Relaxed structures: In3GaSe2S2

Hydrostatic pressure was applied to In3GaSe2S2. The atoms and the lattice relaxed at each pressure.

In3GaSe2S2 (P3m1), relaxed in PBE+D3(BJ):
{"group": "P3m1", "cell": {"a": 3.888, "c": 16.206}, "sites": [["Ga", "1b", "1/3", "2/3", 0.9164], ["In", "1a", 0, 0, 0.4182], ["In", "1a", 0, 0, 0.5904], ["In", "1b", "1/3", "2/3", 0.0786], ["S", "1b", "1/3", "2/3", 0.6636], ["S", "1c", "2/3", "1/3", 0.1516], ["Se", "1b", "1/3", "2/3", 0.3344], ["Se", "1c", "2/3", "1/3", 0.847]]}

In3GaSe2S2 (P3m1), at 1.5 GPa, relaxed in PBE+D3(BJ):
{"group": "P3m1", "cell": {"a": 3.849, "c": 15.801}, "sites": [["Ga", "1b", "1/3", "2/3", 0.9147], ["In", "1a", 0, 0, 0.4168], ["In", "1a", 0, 0, 0.5919], ["In", "1b", "1/3", "2/3", 0.0797], ["S", "1b", "1/3", "2/3", 0.6677], ["S", "1c", "2/3", "1/3", 0.1554], ["Se", "1b", "1/3", "2/3", 0.3304], ["Se", "1c", "2/3", "1/3", 0.8433]]}

In3GaSe2S2 (P3m1), at 3 GPa, relaxed in PBE+D3(BJ):
{"group": "P3m1", "cell": {"a": 3.814, "c": 15.556}, "sites": [["Ga", "1b", "1/3", "2/3", 0.9138], ["In", "1a", 0, 0, 0.4162], ["In", "1a", 0, 0, 0.5927], ["In", "1b", "1/3", "2/3", 0.0802], ["S", "1b", "1/3", "2/3", 0.6703], ["S", "1c", "2/3", "1/3", 0.1578], ["Se", "1b", "1/3", "2/3", 0.3279], ["Se", "1c", "2/3", "1/3", 0.8411]]}

In3GaSe2S2 (P3m1), at 6 GPa, relaxed in PBE+D3(BJ):
{"group": "P3m1", "cell": {"a": 3.751, "c": 15.246}, "sites": [["Ga", "1b", "1/3", "2/3", 0.9129], ["In", "1a", 0, 0, 0.4157], ["In", "1a", 0, 0, 0.5933], ["In", "1b", "1/3", "2/3", 0.0805], ["S", "1b", "1/3", "2/3", 0.6738], ["S", "1c", "2/3", "1/3", 0.1611], ["Se", "1b", "1/3", "2/3", 0.3246], ["Se", "1c", "2/3", "1/3", 0.8381]]}
